Relaxed structures: Ta3MoVC5

Biaxial strain was applied to Ta3MoVC5 in the (11-20) plane. Positive strain is tensile. The atoms and the rest of the lattice relaxed, so that the only stress is the imposed one.

Ta3MoVC5 (R3m), +0.5% biaxial strain in the (11-20) plane, relaxed in PBE (VASP):
{"group": "Cm", "cell": {"a": 5.427, "b": 3.108, "c": 12.84, "beta": 98.1}, "sites": [["C", "2a", 0.0041, 0.5, 0.5107], ["C", "2a", 0.1021, 0, 0.3052], ["C", "2a", 0.1992, 0.5, 0.0976], ["C", "2a", 0.2972, 0, 0.8924], ["C", "2a", 0.3974, 0.5, 0.6936], ["Mo", "2a", 0.0974, 0.5, 0.7928], ["Ta", "2a", 0.3035, 0.5, 0.4089], ["Ta", "2a", 0.4005, 0, 0.2012], ["Ta", "2a", 0.4982, 0.5, 0.995], ["V", "2a", 0.2004, 0, 0.6025]]}
